Relaxed structures: In2SeS

In a sheet of In2SeS, every In atom was replaced by Al or Ga. Each began in the structure of In2SeS, and the atoms and the in-plane lattice relaxed within its symmetry.

A sheet of In2SeS, relaxed in PBEsol (GPAW):
4
Lattice="3.9351 0 0 -1.9675 5.4861 0 0 0 15.9747" pbc="T T F"
Se 1.968 2.385 6.366
In 0 1.333 7.761
In 1.968 4.144 8.401
S 0 3.11 9.612

A sheet of In2SeS, relaxed in PBE (VASP):
4
Lattice="4.0354 0 0 -2.0177 5.5855 0 0 0 15.9747" pbc="T T F"
Se 2.018 2.413 6.358
In 0 1.363 7.758
In 2.018 4.215 8.408
S 0 3.18 9.615

A sheet of In2SeS, relaxed in r2SCAN (VASP):
4
Lattice="3.9864 0 0 -1.9932 5.5351 0 0 0 15.9747" pbc="T T F"
Se 1.993 2.396 6.374
In 0 1.346 7.755
In 1.993 4.181 8.408
S 0 3.147 9.602

A sheet of In2SeS, relaxed in WC (SIESTA):
4
Lattice="3.9732 0 0 -1.9866 5.5308 0 0 0 15.9747" pbc="T T F"
Se 1.987 2.405 6.349
In 0 1.342 7.76
In 1.987 4.18 8.401
S 0 3.134 9.63

A sheet of Al2SeS, relaxed in PBEsol (GPAW):
4
Lattice="3.651 0 0 -1.8255 4.9636 0 0 0 16.0155" pbc="T T F"
Se 1.825 2.144 6.46
Al 0 1.246 7.811
Al 1.825 3.711 8.39
S 0 2.826 9.544

A sheet of Al2SeS, relaxed in r2SCAN (VASP):
4
Lattice="3.6799 0 0 -1.84 4.9498 0 0 0 16.0155" pbc="T T F"
Se 1.84 2.126 6.479
Al 0 1.244 7.806
Al 1.84 3.701 8.396
S 0 2.829 9.523

A sheet of Ga2SeS, relaxed in PBEsol (GPAW):
4
Lattice="3.6853 0 0 -1.8427 4.8974 0 0 0 15.9244" pbc="T T F"
Se 1.843 2.094 6.408
Ga 0 1.181 7.761
Ga 1.843 3.714 8.336
S 0 2.805 9.512

A sheet of Ga2SeS, relaxed in PBE (VASP):
4
Lattice="3.7373 0 0 -1.8686 4.9434 0 0 0 15.9244" pbc="T T F"
Se 1.869 2.107 6.406
Ga 0 1.193 7.756
Ga 1.869 3.75 8.349
S 0 2.837 9.507

A sheet of Ga2SeS, relaxed in r2SCAN (VASP):
4
Lattice="3.6931 0 0 -1.8465 4.8784 0 0 0 15.9244" pbc="T T F"
Se 1.847 2.081 6.422
Ga 0 1.174 7.751
Ga 1.847 3.704 8.351
S 0 2.798 9.493

A sheet of Ga2SeS, relaxed in WC (SIESTA):
4
Lattice="3.6958 0 0 -1.8479 4.9081 0 0 0 15.9244" pbc="T T F"
Se 1.848 2.101 6.4
Ga 0 1.18 7.76
Ga 1.848 3.727 8.34
S 0 2.808 9.517
